Orthorhombic MoWIrNi from first principles

MoWIrNi was built from Mo2IrNi (Pmmm) by replacing 50% of the Mo by W in an ordered pattern.

Method
The geometry is from r2SCAN (500 eV cutoff) under symmetry constraints. Values from the hybrid HSE06, PBEsol and the machine-learned potential MACE-MPA-0 follow a separate relaxation.

Computing times, on virtual CPUs of a shared AMD EPYC server
Method | k-points | One run
r2SCAN | 10×10×10 | 3.6 min on 1 CPU
PBEsol | 10×10×10 | 98 s on 1 CPU
r2SCAN+rVV10 | 10×10×10 | 96 s on 1 CPU
HSE06 | 8×8×8 | 96 s on 8 CPUs
MACE-MPA-0 | n/a | under 1 s on 1 CPU
PBEsol+DMFT (w2dynamics) | 8×8×8 | not given
One run is the wall time to compute the 8-atom cell from scratch, at fixed geometry with those k-points, plus any analysis of its bands, orbitals and charges, which differs between methods. DMFT's k-points and times are for primitive cells, which can have fewer atoms, and one run covers its bands and all the iterations of its loop.

The properties listed below are for a state with no moment on Ni. HSE06 tends to make a metal's bands too wide and its moments too large, so a GGA is often nearer to measurement. The density of states is a broadened average over interpolated bands, and can be 20% or more from the value at the Fermi level itself.

Structure
The crystal is orthorhombic (Fmmm). Its primitive cell in fractional coordinates:
a, b, c = 4.731, 4.731, 5.973 Å; α, β, γ = 105.1°, 105.1°, 110.01°
Ni 0 0.5 0
Ni 0.5 0 0
W 0.1216 0.1216 0.2433
W 0.3784 0.3784 0.7567
Mo 0.6226 0.6226 0.2453
Mo 0.8774 0.8774 0.7547
Ir 0.25 0.75 0.5
Ir 0.75 0.25 0.5

Properties
Property | r2SCAN | HSE06 | PBEsol | MACE-MPA-0
Formation energy (eV/atom) | −0.116 | −0.089 | −0.145 | −0.133
Volume per atom (Å³) | 13.99 | 13.84 | 13.81 | 14.15
Bulk modulus (GPa) | n/a | 317 | 311 | 293
Density of states within 0.4 eV of E_F (states/eV per atom) | 0.68 | 0.48 | 0.72 | n/a
Shear modulus (GPa) | n/a | 147 | 144 | 121
Debye temperature from elasticity (K) | n/a | 421 | 417 | 385

It has no band gap in r2SCAN. It has none in HSE06 either. Dynamical mean-field theory (PBEsol+DMFT in w2dynamics; U = 3.2 eV and J = 0.53 eV on Mo d; U = 8.5 eV and J = 0.93 eV on Ni d) describes the paramagnet at 600 K. Such results depend on U and J. The paramagnet is a Fermi liquid. It has a mass enhancement of 1.2 and no large unscreened d moment.

Stability
At 0 K, r2SCAN finds no imaginary vibration at the zone centre.